Relaxed structures: CdO

In CdO, a fraction x of the Cd atoms was replaced by Hg. Every composition used one cell of 8 atoms with 4 of these sites, and the atoms and the lattice relaxed.

CdO (Fm-3m), relaxed in rMS-RPBEl (VASP):
{"group": "Fm-3m", "cell": {"a": 4.775}, "sites": [["Cd", "4a", 0, 0, 0], ["O", "4b", 0, 0, 0.5]]}

Cd3HgO4 (Pm-3m), relaxed in r2SCAN (our DFT code):
{"group": "Pm-3m", "cell": {"a": 4.748}, "sites": [["Cd", "3c", 0, 0.5, 0.5], ["Hg", "1a", 0, 0, 0], ["O", "1b", 0.5, 0.5, 0.5], ["O", "3d", 0, 0, 0.5]]}

Cd3HgO4 (Pm-3m), relaxed in PBEsol (our DFT code):
{"group": "Pm-3m", "cell": {"a": 4.729}, "sites": [["Cd", "3c", 0, 0.5, 0.5], ["Hg", "1a", 0, 0, 0], ["O", "1b", 0.5, 0.5, 0.5], ["O", "3d", 0, 0, 0.5]]}

Cd3HgO4 (Pm-3m), relaxed in rMS-RPBEl (VASP):
{"group": "Pm-3m", "cell": {"a": 4.813}, "sites": [["Cd", "3c", 0, 0.5, 0.5], ["Hg", "1a", 0, 0, 0], ["O", "1b", 0.5, 0.5, 0.5], ["O", "3d", 0, 0, 0.5]]}

Cd3HgO4 (Pm-3m), relaxed in HSE06 (our DFT code):
{"group": "Pm-3m", "cell": {"a": 4.745}, "sites": [["Cd", "3c", 0, 0.5, 0.5], ["Hg", "1a", 0, 0, 0], ["O", "1b", 0.5, 0.5, 0.5], ["O", "3d", 0, 0, 0.5]]}

Cd3HgO4 (Pm-3m), relaxed in LDA (SIESTA):
{"group": "Pm-3m", "cell": {"a": 4.685}, "sites": [["Cd", "3c", 0, 0.5, 0.5], ["Hg", "1a", 0, 0, 0], ["O", "1b", 0.5, 0.5, 0.5], ["O", "3d", 0, 0, 0.5]]}

CdHgO2 (P4/mmm), relaxed in r2SCAN (our DFT code):
{"group": "P4/mmm", "cell": {"a": 3.39, "c": 4.77}, "sites": [["Cd", "1d", 0.5, 0.5, 0.5], ["Hg", "1a", 0, 0, 0], ["O", "1b", 0, 0, 0.5], ["O", "1c", 0.5, 0.5, 0]]}

CdHgO2 (P4/mmm), relaxed in optB88-vdW (VASP):
{"group": "P4/mmm", "cell": {"a": 3.429, "c": 4.831}, "sites": [["Cd", "1d", 0.5, 0.5, 0.5], ["Hg", "1a", 0, 0, 0], ["O", "1b", 0, 0, 0.5], ["O", "1c", 0.5, 0.5, 0]]}

CdHgO2 (P4/mmm), relaxed in rMS-RPBEl (VASP):
{"group": "P4/mmm", "cell": {"a": 3.437, "c": 4.828}, "sites": [["Cd", "1d", 0.5, 0.5, 0.5], ["Hg", "1a", 0, 0, 0], ["O", "1b", 0, 0, 0.5], ["O", "1c", 0.5, 0.5, 0]]}

CdHgO2 (P4/mmm), relaxed in HSE06 (our DFT code):
{"group": "P4/mmm", "cell": {"a": 3.387, "c": 4.764}, "sites": [["Cd", "1d", 0.5, 0.5, 0.5], ["Hg", "1a", 0, 0, 0], ["O", "1b", 0, 0, 0.5], ["O", "1c", 0.5, 0.5, 0]]}

CdHgO2 (P4/mmm), relaxed in LDA (SIESTA):
{"group": "P4/mmm", "cell": {"a": 3.338, "c": 4.709}, "sites": [["Cd", "1d", 0.5, 0.5, 0.5], ["Hg", "1a", 0, 0, 0], ["O", "1b", 0, 0, 0.5], ["O", "1c", 0.5, 0.5, 0]]}

CdHg3O4 (Pm-3m), unstable to distortion according to a learned potential, relaxed in r2SCAN (our DFT code):
{"group": "Pm-3m", "cell": {"a": 4.823}, "sites": [["Cd", "1b", 0.5, 0.5, 0.5], ["Hg", "3d", 0, 0, 0.5], ["O", "1a", 0, 0, 0], ["O", "3c", 0, 0.5, 0.5]]}

CdHg3O4 (Pm-3m), unstable to distortion according to a learned potential, relaxed in PBEsol (our DFT code):
{"group": "Pm-3m", "cell": {"a": 4.802}, "sites": [["Cd", "1b", 0.5, 0.5, 0.5], ["Hg", "3d", 0, 0, 0.5], ["O", "1a", 0, 0, 0], ["O", "3c", 0, 0.5, 0.5]]}

CdHg3O4 (Pm-3m), unstable to distortion according to a learned potential, relaxed in rMS-RPBEl (VASP):
{"group": "Pm-3m", "cell": {"a": 4.884}, "sites": [["Cd", "1b", 0.5, 0.5, 0.5], ["Hg", "3d", 0, 0, 0.5], ["O", "1a", 0, 0, 0], ["O", "3c", 0, 0.5, 0.5]]}

CdHg3O4 (Pm-3m), unstable to distortion according to a learned potential, relaxed in HSE06 (our DFT code):
{"group": "Pm-3m", "cell": {"a": 4.815}, "sites": [["Cd", "1b", 0.5, 0.5, 0.5], ["Hg", "3d", 0, 0, 0.5], ["O", "1a", 0, 0, 0], ["O", "3c", 0, 0.5, 0.5]]}

CdHg3O4 (Pm-3m), unstable to distortion according to a learned potential, relaxed in LDA (SIESTA):
{"group": "Pm-3m", "cell": {"a": 4.748}, "sites": [["Cd", "1b", 0.5, 0.5, 0.5], ["Hg", "3d", 0, 0, 0.5], ["O", "1a", 0, 0, 0], ["O", "3c", 0, 0.5, 0.5]]}

HgO (Fm-3m), relaxed in r2SCAN (our DFT code):
{"group": "Fm-3m", "cell": {"a": 4.857}, "sites": [["Hg", "4a", 0, 0, 0], ["O", "4b", 0, 0, 0.5]]}

HgO (Fm-3m), relaxed in rMS-RPBEl (VASP):
{"group": "Fm-3m", "cell": {"a": 4.916}, "sites": [["Hg", "4a", 0, 0, 0], ["O", "4b", 0, 0, 0.5]]}

HgO (Fm-3m), relaxed in HSE06 (our DFT code):
{"group": "Fm-3m", "cell": {"a": 4.847}, "sites": [["Hg", "4a", 0, 0, 0], ["O", "4b", 0, 0, 0.5]]}
